Relaxed structures: HfZr4Se10

A uniaxial stress strained HfZr4Se10 along [11-20]. Positive strain is tensile. The atoms and the rest of the lattice relaxed, so that the only stress is the imposed one.

HfZr4Se10 (P-3m1), +1% uniaxial strain along [11-20], relaxed in r2SCAN+rVV10:
{"group": "C2/m", "cell": {"a": 6.537, "b": 3.82, "c": 30.872, "beta": 90.2}, "sites": [["Hf", "2a", 0, 0, 0], ["Se", "4i", 0.1666, 0.5, 0.2506], ["Se", "4i", 0.1666, 0.5, 0.4507], ["Se", "4i", 0.1666, 0.5, 0.6507], ["Se", "4i", 0.1666, 0.5, 0.8507], ["Se", "4i", 0.1666, 0.5, 0.0499], ["Zr", "4i", 0, 0, 0.6], ["Zr", "4i", 0, 0, 0.8001]]}

HfZr4Se10 (P-3m1), +1% uniaxial strain along [11-20], relaxed in rVV10:
{"group": "C2/m", "cell": {"a": 6.598, "b": 3.856, "c": 30.831, "beta": 90.21}, "sites": [["Hf", "2a", 0, 0, 0], ["Se", "4i", 0.1666, 0.5, 0.4517], ["Se", "4i", 0.1666, 0.5, 0.2517], ["Se", "4i", 0.1666, 0.5, 0.6516], ["Se", "4i", 0.1666, 0.5, 0.8516], ["Se", "4i", 0.1667, 0.5, 0.051], ["Zr", "4i", 0, 0, 0.6], ["Zr", "4i", 0, 0, 0.8]]}

HfZr4Se10 (P-3m1), +2% uniaxial strain along [11-20], relaxed in r2SCAN+rVV10:
{"group": "C2/m", "cell": {"a": 6.524, "b": 3.858, "c": 30.81, "beta": 90.42}, "sites": [["Hf", "2a", 0, 0, 0], ["Se", "4i", 0.1664, 0.5, 0.2505], ["Se", "4i", 0.1665, 0.5, 0.4505], ["Se", "4i", 0.1666, 0.5, 0.6506], ["Se", "4i", 0.1666, 0.5, 0.8506], ["Se", "4i", 0.1666, 0.5, 0.0497], ["Zr", "4i", 0, 0, 0.6], ["Zr", "4i", 0.0001, 0, 0.8001]]}

HfZr4Se10 (P-3m1), +2% uniaxial strain along [11-20], relaxed in rVV10:
{"group": "C2/m", "cell": {"a": 6.584, "b": 3.894, "c": 30.765, "beta": 90.42}, "sites": [["Hf", "2a", 0, 0, 0], ["Se", "4i", 0.1666, 0.5, 0.6515], ["Se", "4i", 0.1666, 0.5, 0.2516], ["Se", "4i", 0.1666, 0.5, 0.4515], ["Se", "4i", 0.1666, 0.5, 0.8515], ["Se", "4i", 0.1667, 0.5, 0.0509], ["Zr", "4i", 0, 0, 0.4], ["Zr", "4i", 0, 0, 0.8]]}

HfZr4Se10 (P-3m1), +3% uniaxial strain along [11-20], relaxed in r2SCAN+rVV10:
{"group": "C2/m", "cell": {"a": 6.51, "b": 3.896, "c": 30.747, "beta": 90.64}, "sites": [["Hf", "2a", 0, 0, 0], ["Se", "4i", 0.1664, 0.5, 0.2504], ["Se", "4i", 0.1665, 0.5, 0.4504], ["Se", "4i", 0.1665, 0.5, 0.6505], ["Se", "4i", 0.1667, 0.5, 0.8505], ["Se", "4i", 0.1667, 0.5, 0.0496], ["Zr", "4i", 0, 0, 0.6], ["Zr", "4i", 0.0001, 0, 0.8001]]}

HfZr4Se10 (P-3m1), +3% uniaxial strain along [11-20], relaxed in rVV10:
{"group": "C2/m", "cell": {"a": 6.57, "b": 3.932, "c": 30.697, "beta": 90.64}, "sites": [["Hf", "2a", 0, 0, 0], ["Se", "4i", 0.1665, 0.5, 0.2515], ["Se", "4i", 0.1665, 0.5, 0.4514], ["Se", "4i", 0.1667, 0.5, 0.6514], ["Se", "4i", 0.1667, 0.5, 0.8514], ["Se", "4i", 0.1667, 0.5, 0.0508], ["Zr", "4i", 0.0001, 0, 0.6], ["Zr", "4i", 0.0001, 0, 0.8]]}

HfZr4Se10 (P-3m1), +3% uniaxial strain along [11-20], other dimensions held, relaxed in r2SCAN+rVV10:
{"group": "C2/m", "cell": {"a": 6.551, "b": 3.896, "c": 30.931, "beta": 90.0}, "sites": [["Hf", "2a", 0, 0, 0], ["Se", "4i", 0.1642, 0.5, 0.7501], ["Se", "4i", 0.1645, 0.5, 0.3499], ["Se", "4i", 0.1646, 0.5, 0.55], ["Se", "4i", 0.1647, 0.5, 0.9508], ["Se", "4i", 0.1648, 0.5, 0.1499], ["Zr", "4i", 0.0001, 0, 0.6], ["Zr", "4i", 0.0003, 0, 0.1999]]}

HfZr4Se10 (P-3m1), +3% uniaxial strain along [11-20], other dimensions held, relaxed in rVV10:
{"group": "C2/m", "cell": {"a": 6.612, "b": 3.932, "c": 30.897, "beta": 90.0}, "sites": [["Hf", "2a", 0, 0, 0], ["Se", "4i", 0.1642, 0.5, 0.1491], ["Se", "4i", 0.1645, 0.5, 0.349], ["Se", "4i", 0.1646, 0.5, 0.549], ["Se", "4i", 0.1647, 0.5, 0.9497], ["Se", "4i", 0.1649, 0.5, 0.7489], ["Zr", "4i", 0.0001, 0, 0.6], ["Zr", "4i", 0.0003, 0, 0.7999]]}
